Relaxed structures: LiBaH3

In LiBaH3, every Li atom was replaced by K, Cu or In. Each began in the structure of LiBaH3, and the atoms and the lattice relaxed within its symmetry.

LiBaH3 (Pm-3m), relaxed in vdW-DF-cx (SIESTA):
{"group": "Pm-3m", "cell": {"a": 3.987}, "sites": [["Ba", "1a", 0, 0, 0], ["H", "3c", 0, 0.5, 0.5], ["Li", "1b", 0.5, 0.5, 0.5]]}

KBaH3 (Pm-3m), unstable to distortion according to a learned potential, relaxed in PBEsol (GPAW):
{"group": "Pm-3m", "cell": {"a": 4.633}, "sites": [["Ba", "1a", 0, 0, 0], ["H", "3c", 0, 0.5, 0.5], ["K", "1b", 0.5, 0.5, 0.5]]}

KBaH3 (Pm-3m), unstable to distortion according to a learned potential, relaxed in LDA (VASP):
{"group": "Pm-3m", "cell": {"a": 4.563}, "sites": [["Ba", "1a", 0, 0, 0], ["H", "3c", 0, 0.5, 0.5], ["K", "1b", 0.5, 0.5, 0.5]]}

KBaH3 (Pm-3m), unstable to distortion according to a learned potential, relaxed in vdW-DF-cx (SIESTA):
{"group": "Pm-3m", "cell": {"a": 4.675}, "sites": [["Ba", "1a", 0, 0, 0], ["H", "3c", 0, 0.5, 0.5], ["K", "1b", 0.5, 0.5, 0.5]]}

CuBaH3 (Pm-3m), unstable to distortion according to a learned potential, relaxed in LDA (VASP):
{"group": "Pm-3m", "cell": {"a": 3.817}, "sites": [["Ba", "1a", 0, 0, 0], ["Cu", "1b", 0.5, 0.5, 0.5], ["H", "3c", 0, 0.5, 0.5]]}

CuBaH3 (Pm-3m), unstable to distortion according to a learned potential, relaxed in vdW-DF-cx (SIESTA):
{"group": "Pm-3m", "cell": {"a": 3.892}, "sites": [["Ba", "1a", 0, 0, 0], ["Cu", "1b", 0.5, 0.5, 0.5], ["H", "3c", 0, 0.5, 0.5]]}

InBaH3 (Pm-3m), unstable to distortion according to a learned potential, relaxed in LDA (VASP):
{"group": "Pm-3m", "cell": {"a": 4.191}, "sites": [["Ba", "1a", 0, 0, 0], ["H", "3c", 0, 0.5, 0.5], ["In", "1b", 0.5, 0.5, 0.5]]}

InBaH3 (Pm-3m), unstable to distortion according to a learned potential, relaxed in r2SCAN (VASP):
{"group": "Pm-3m", "cell": {"a": 4.307}, "sites": [["Ba", "1a", 0, 0, 0], ["H", "3c", 0, 0.5, 0.5], ["In", "1b", 0.5, 0.5, 0.5]]}

InBaH3 (Pm-3m), unstable to distortion according to a learned potential, relaxed in vdW-DF-cx (SIESTA):
{"group": "Pm-3m", "cell": {"a": 4.288}, "sites": [["Ba", "1a", 0, 0, 0], ["H", "3c", 0, 0.5, 0.5], ["In", "1b", 0.5, 0.5, 0.5]]}

InBaH3 (Pm-3m), held on the lattice of LiBaH3, relaxed in PBEsol (GPAW):
{"group": "Pm-3m", "cell": {"a": 3.958}, "sites": [["Ba", "1a", 0, 0, 0], ["H", "3c", 0, 0.5, 0.5], ["In", "1b", 0.5, 0.5, 0.5]]}

InBaH3 (Pm-3m), held on the lattice of LiBaH3, relaxed in LDA (VASP):
{"group": "Pm-3m", "cell": {"a": 3.896}, "sites": [["Ba", "1a", 0, 0, 0], ["H", "3c", 0, 0.5, 0.5], ["In", "1b", 0.5, 0.5, 0.5]]}

InBaH3 (Pm-3m), held on the lattice of LiBaH3, relaxed in vdW-DF-cx (SIESTA):
{"group": "Pm-3m", "cell": {"a": 3.987}, "sites": [["Ba", "1a", 0, 0, 0], ["H", "3c", 0, 0.5, 0.5], ["In", "1b", 0.5, 0.5, 0.5]]}
